Crystal record: InCu2Sb (R-3m)

InCu2Sb was modelled from InAu2Sb (R-3m) by replacing Au by Cu.

How was it computed?
We optimised the atoms and lattice with plane-wave r2SCAN in our DFT code, keeping the symmetry. For comparison we relaxed it with the hybrid HSE06 (our DFT code), PBEsol (our DFT code) and the machine-learned potential PET-OMat-S.

Computing times, on virtual CPUs of a shared AMD EPYC server
Method | k-points | One run
r2SCAN (our DFT code) | 14×14×14 | 87 s on 1 CPU
PBEsol (our DFT code) | 14×14×14 | 54 s on 1 CPU
MS0 (VASP) | 14×14×14 | not given
r2SCAN+rVV10 (VASP) | 14×14×14 | not given
HSE06 (our DFT code) | 11×11×11 | 44 s on 12 CPUs
PET-OMat-S | n/a | under 1 s on 1 CPU
One run is the wall time to compute the 4-atom cell from scratch, at fixed geometry with those k-points, plus any analysis of its bands, orbitals and charges, which differs between methods.

A machine-learned potential finds that this structure, once disturbed, distorts and gains at least 131 meV per atom. The Fermi velocity is from interpolated bands, which at times puts it 10 to 20% too low. HSE06 tends to make a metal's bands too wide and its moments too large, so a GGA is often nearer to measurement. The density of states is a broadened average over interpolated bands, and can be 20% or more from the value at the Fermi level itself.

Where are the atoms?
The crystal is trigonal (R-3m). Its primitive cell in fractional coordinates:
a, b, c = 4.097, 4.097, 5.823 Å; α, β, γ = 110.6°, 90°, 60°
In 0 0 0
Sb 0.5 0 0.5
Cu 0.2435 0.5129 0.2694
Cu 0.7565 0.4871 0.7306

What does the calculation predict?
Property | r2SCAN | HSE06 | PBEsol | PET-OMat-S
Formation energy (eV/atom) | 0.199 | 0.134 | 0.190 | 0.181
Volume per atom (Å³) | 19.34 | 19.59 | 18.69 | 19.94
Bulk modulus (GPa) | n/a | n/a | 74 | n/a
Density of states at E_F (states/eV per atom) | 0.38 | 0.31 | 0.38 | n/a
Highest phonon at Γ (cm⁻¹) | 156 | 148 | 162 | 155
Mean Fermi velocity (10⁵ m/s) | 11.2 | 11.8 | 11.0 | n/a

It has no band gap in r2SCAN. It has none in HSE06 either.

What is known of its stability?
At 0 K, r2SCAN finds no imaginary vibration at the zone centre, though HSE06 finds almost no stiffness against one strain. In r2SCAN it is unstable against its elements.